Relaxed structures: Ti3VN4

In Ti3VN4, one V atom in 4 was replaced by Mn, Nb or Mo. All runs used one cell of 32 atoms, in which the atoms and the lattice relaxed.

Ti3VN4 (Cmmm), relaxed in HSE06:
{"group": "Cmmm", "cell": {"a": 5.884, "b": 8.36, "c": 2.955}, "sites": [["N", "4h", 0.2494, 0, 0.5], ["N", "4i", 0, 0.2479, 0], ["Ti", "2a", 0, 0, 0], ["Ti", "4f", 0.25, 0.25, 0.5], ["V", "2b", 0, 0.5, 0]]}

Ti3VN4 (Cmmm), relaxed in HISS:
{"group": "Cmmm", "cell": {"a": 5.876, "b": 8.359, "c": 2.942}, "sites": [["N", "4h", 0.248, 0, 0.5], ["N", "4i", 0, 0.2449, 0], ["Ti", "2a", 0, 0, 0], ["Ti", "4f", 0.25, 0.25, 0.5], ["V", "2b", 0, 0.5, 0]]}

Mn substituting for V in Ti3VN4 (Cmmm), 1 in 4, spin-polarized, relaxed in r2SCAN (doubtful: the cells may be in different spin or electronic states, so their differences needn't come from the stated change):
{"group": "Fmmm", "cell": {"a": 5.999, "b": 11.936, "c": 16.875}, "sites": [["Mn", "4a", 0, 0, 0], ["N", "8i", 0, 0, 0.1277], ["N", "8i", 0, 0, 0.3749], ["N", "16k", 0.25, 0.1242, 0.25], ["N", "16m", 0, 0.25, 0.1244], ["N", "16o", 0.2457, 0.1281, 0.5], ["Ti", "8h", 0, 0.2491, 0], ["Ti", "8i", 0, 0, 0.2509], ["Ti", "32p", 0.249, 0.1251, 0.3753], ["V", "4b", 0, 0, 0.5], ["V", "8c", 0, 0.25, 0.25]]}

Mn substituting for V in Ti3VN4 (Cmmm), 1 in 4, spin-polarized, relaxed in PBEsol:
{"group": "Fmmm", "cell": {"a": 5.921, "b": 11.736, "c": 16.672}, "sites": [["Mn", "4b", 0, 0, 0.5], ["N", "8i", 0, 0, 0.1244], ["N", "8i", 0, 0, 0.3762], ["N", "16k", 0.25, 0.1256, 0.25], ["N", "16m", 0, 0.2498, 0.125], ["N", "16o", 0.2483, 0.1224, 0.5], ["Ti", "8h", 0, 0.2466, 0.5], ["Ti", "8i", 0, 0, 0.2485], ["Ti", "32p", 0.2498, 0.1254, 0.375], ["V", "4a", 0, 0, 0], ["V", "8c", 0, 0.25, 0.25]]}

Mn substituting for V in Ti3VN4 (Cmmm), 1 in 4, spin-polarized, relaxed in HSE06 (doubtful: the cells may be in different spin or electronic states, so their differences needn't come from the stated change):
{"group": "Fmmm", "cell": {"a": 5.997, "b": 11.919, "c": 16.8}, "sites": [["Mn", "4a", 0, 0, 0], ["N", "8i", 0, 0, 0.1286], ["N", "8i", 0, 0, 0.3739], ["N", "16k", 0.25, 0.1221, 0.25], ["N", "16m", 0, 0.25, 0.3763], ["N", "16o", 0.2457, 0.1302, 0.5], ["Ti", "8h", 0, 0.249, 0], ["Ti", "8i", 0, 0, 0.2508], ["Ti", "32p", 0.2488, 0.1256, 0.3744], ["V", "4b", 0, 0, 0.5], ["V", "8c", 0, 0.25, 0.25]]}

Nb substituting for V in Ti3VN4 (Cmmm), 1 in 4, relaxed in r2SCAN:
{"group": "Fmmm", "cell": {"a": 5.971, "b": 11.935, "c": 16.899}, "sites": [["N", "8i", 0, 0, 0.1276], ["N", "8i", 0, 0, 0.3749], ["N", "16k", 0.25, 0.1255, 0.25], ["N", "16m", 0, 0.2494, 0.1252], ["N", "16o", 0.2485, 0.1273, 0.5], ["Nb", "4a", 0, 0, 0], ["Ti", "8h", 0, 0.2432, 0.5], ["Ti", "8i", 0, 0, 0.2498], ["Ti", "32p", 0.2474, 0.1264, 0.3733], ["V", "4b", 0, 0, 0.5], ["V", "8c", 0, 0.25, 0.25]]}

Nb substituting for V in Ti3VN4 (Cmmm), 1 in 4, relaxed in PBEsol:
{"group": "Fmmm", "cell": {"a": 5.93, "b": 11.856, "c": 16.779}, "sites": [["N", "8i", 0, 0, 0.1277], ["N", "8i", 0, 0, 0.3753], ["N", "16k", 0.25, 0.1261, 0.25], ["N", "16m", 0, 0.2494, 0.1256], ["N", "16o", 0.2469, 0.127, 0.5], ["Nb", "4a", 0, 0, 0], ["Ti", "8h", 0, 0.2452, 0.5], ["Ti", "8i", 0, 0, 0.2501], ["Ti", "32p", 0.2476, 0.1261, 0.3736], ["V", "4b", 0, 0, 0.5], ["V", "8c", 0, 0.25, 0.25]]}

Nb substituting for V in Ti3VN4 (Cmmm), 1 in 4, relaxed in HSE06:
{"group": "Fmmm", "cell": {"a": 5.934, "b": 11.863, "c": 16.805}, "sites": [["N", "8i", 0, 0, 0.1254], ["N", "8i", 0, 0, 0.372], ["N", "16k", 0.25, 0.1244, 0.25], ["N", "16m", 0, 0.2494, 0.3758], ["N", "16o", 0.2487, 0.1281, 0.5], ["Nb", "4b", 0, 0, 0.5], ["Ti", "8h", 0, 0.2399, 0], ["Ti", "8i", 0, 0, 0.2501], ["Ti", "32p", 0.2475, 0.1273, 0.1273], ["V", "4a", 0, 0, 0], ["V", "8c", 0, 0.25, 0.25]]}

Mo substituting for V in Ti3VN4 (Cmmm), 1 in 4, relaxed in r2SCAN:
{"group": "Fmmm", "cell": {"a": 5.962, "b": 11.892, "c": 16.871}, "sites": [["Mo", "4a", 0, 0, 0], ["N", "8i", 0, 0, 0.1283], ["N", "8i", 0, 0, 0.375], ["N", "16k", 0.25, 0.1255, 0.25], ["N", "16m", 0, 0.2497, 0.1251], ["N", "16o", 0.2416, 0.1272, 0.5], ["Ti", "8h", 0, 0.2462, 0], ["Ti", "8i", 0, 0, 0.2509], ["Ti", "32p", 0.2497, 0.1257, 0.3744], ["V", "4b", 0, 0, 0.5], ["V", "8c", 0, 0.25, 0.25]]}

Mo substituting for V in Ti3VN4 (Cmmm), 1 in 4, relaxed in PBEsol:
{"group": "Fmmm", "cell": {"a": 5.919, "b": 11.819, "c": 16.749}, "sites": [["Mo", "4a", 0, 0, 0], ["N", "8i", 0, 0, 0.1279], ["N", "8i", 0, 0, 0.3756], ["N", "16k", 0.25, 0.1261, 0.25], ["N", "16m", 0, 0.2498, 0.1255], ["N", "16o", 0.242, 0.1266, 0.5], ["Ti", "8h", 0, 0.247, 0], ["Ti", "8i", 0, 0, 0.251], ["Ti", "32p", 0.2497, 0.1257, 0.3744], ["V", "4b", 0, 0, 0.5], ["V", "8c", 0, 0.25, 0.25]]}

Mo substituting for V in Ti3VN4 (Cmmm), 1 in 4, relaxed in HSE06:
{"group": "Fmmm", "cell": {"a": 5.936, "b": 11.791, "c": 16.786}, "sites": [["Mo", "4b", 0, 0, 0.5], ["N", "8i", 0, 0, 0.1266], ["N", "8i", 0, 0, 0.371], ["N", "16k", 0.25, 0.1247, 0.25], ["N", "16m", 0, 0.2494, 0.376], ["N", "16o", 0.2387, 0.1281, 0], ["Ti", "8h", 0, 0.242, 0.5], ["Ti", "8i", 0, 0, 0.2496], ["Ti", "32p", 0.249, 0.1262, 0.1257], ["V", "4a", 0, 0, 0], ["V", "8c", 0, 0.25, 0.25]]}
